InAlB2As4 (I-42m)

This crystal was modelled from InGaB2N4 (I-42m; itself made from BN by substitution) by replacing Ga by Al, then replacing N by As.

Structure relaxed by r2SCAN in the program VASP. Relaxed separately: the hybrid HSE06 (VASP), PBEsol (VASP) and the machine-learned potential MACE-MPA-0.

Computing times, on virtual CPUs of a shared Intel Xeon server
Method | k-points | One run
r2SCAN (VASP) | 7×7×7 | 4.9 min on 1 CPU
PBEsol (VASP) | 7×7×7 | 2.2 min on 1 CPU
LAK (VASP) | 7×7×7 | 3.9 min on 2 CPUs
v2-sregTM (VASP) | 7×7×7 | 3.7 min on 1 CPU
B1WC (VASP) | 3×3×3 | 1.7 min on 16 CPUs
HSE06 (VASP) | 3×3×3 | 94 s on 12 CPUs
MACE-MPA-0 | n/a | under 1 s on 1 CPU
One run is the wall time to compute the 8-atom cell from scratch, at fixed geometry with those k-points, plus any analysis of its bands, orbitals and charges, which differs between methods. Semilocal runs correct the energies, forces and stresses of B1WC (VASP) and HSE06 (VASP) for a coarse k-mesh, and a single run's time leaves them out.

The hardness isn't simulated, but is estimated as 0.151 times the shear modulus, by Teter's empirical rule. In tests on known covalent crystals, that was typically within 20% of the measured hardness, and at times 50% off. It leaves out the hardening of real samples by alloying, dopants and other defects. The HSE06 k-mesh is coarse, which can put its gap about 0.1 eV off.

Tetragonal, I-42m (No. 121), with a = 5.247 Å, c = 11.151 Å
B 4d (0, 1/2, 1/4)
As 8i (0.238, 0.238, 0.3519)
Al 2b (0, 0, 1/2)
In 2a (0, 0, 0)

Al has 4 As at 2.42 Å; In has 4 As at 2.55 Å; B has 4 As at 2.18 Å.

Band gap (eV): r2SCAN gives 0.57, HSE06 gives 1.02, PBEsol gives 0.29
Formation energy (eV/atom): r2SCAN gives −0.017, HSE06 gives −0.015, PBEsol gives 0.097, MACE-MPA-0 gives 0.054
Volume per atom (Å³): r2SCAN gives 19.18, HSE06 gives 19.02, PBEsol gives 19.00, MACE-MPA-0 gives 19.64
Bulk modulus (GPa): r2SCAN gives 90, PBEsol gives 89, MACE-MPA-0 gives 76
Vickers hardness estimate (GPa): r2SCAN gives 8.9, PBEsol gives 8.1, MACE-MPA-0 gives 4.6
Harmonic-mean electron mass (m_e): HSE06 gives 0.226

In r2SCAN the gap is nearly direct; the valence edge is mainly As p; the conduction edge is mainly B s and As s.

At 0 K, PBEsol finds no imaginary vibration at the zone centre.